Relaxed structures: PtNiAl2

The crystal structure of PtNiAl2 was changed from Fm-3m to I-4m2 or P4/mmm. The composition was held, and the atoms and the lattice relaxed within each structure's symmetry.

PtNiAl2 (Fm-3m), relaxed in optB86b-vdW (VASP):
{"group": "Fm-3m", "cell": {"a": 5.974}, "sites": [["Al", "8c", 0.25, 0.25, 0.25], ["Ni", "4a", 0, 0, 0], ["Pt", "4b", 0, 0, 0.5]]}

PtNiAl2 (Fm-3m), relaxed in mBEEF (VASP):
{"group": "Fm-3m", "cell": {"a": 5.913}, "sites": [["Al", "8c", 0.25, 0.25, 0.25], ["Ni", "4a", 0, 0, 0], ["Pt", "4b", 0, 0, 0.5]]}

PtNiAl2 (I-4m2), relaxed in optB86b-vdW (VASP):
{"group": "I-4m2", "cell": {"a": 3.626, "c": 8.137}, "sites": [["Al", "2b", 0, 0, 0.5], ["Al", "2d", 0, 0.5, 0.75], ["Ni", "2a", 0, 0, 0], ["Pt", "2c", 0, 0.5, 0.25]]}

PtNiAl2 (I-4m2), relaxed in mBEEF (VASP):
{"group": "I-4m2", "cell": {"a": 3.585, "c": 8.059}, "sites": [["Al", "2b", 0, 0, 0.5], ["Al", "2d", 0, 0.5, 0.75], ["Ni", "2a", 0, 0, 0], ["Pt", "2c", 0, 0.5, 0.25]]}

PtNiAl2 (P4/mmm), relaxed in r2SCAN (our DFT code):
{"group": "P4/mmm", "cell": {"a": 2.959, "c": 5.974}, "sites": [["Al", "2h", 0.5, 0.5, 0.2298], ["Ni", "1a", 0, 0, 0], ["Pt", "1b", 0, 0, 0.5]]}

PtNiAl2 (P4/mmm), relaxed in PBEsol (our DFT code):
{"group": "P4/mmm", "cell": {"a": 2.954, "c": 5.969}, "sites": [["Al", "2h", 0.5, 0.5, 0.2299], ["Ni", "1a", 0, 0, 0], ["Pt", "1b", 0, 0, 0.5]]}

PtNiAl2 (P4/mmm), relaxed in mBEEF (VASP):
{"group": "P4/mmm", "cell": {"a": 2.933, "c": 5.953}, "sites": [["Al", "2h", 0.5, 0.5, 0.2318], ["Ni", "1a", 0, 0, 0], ["Pt", "1b", 0, 0, 0.5]]}
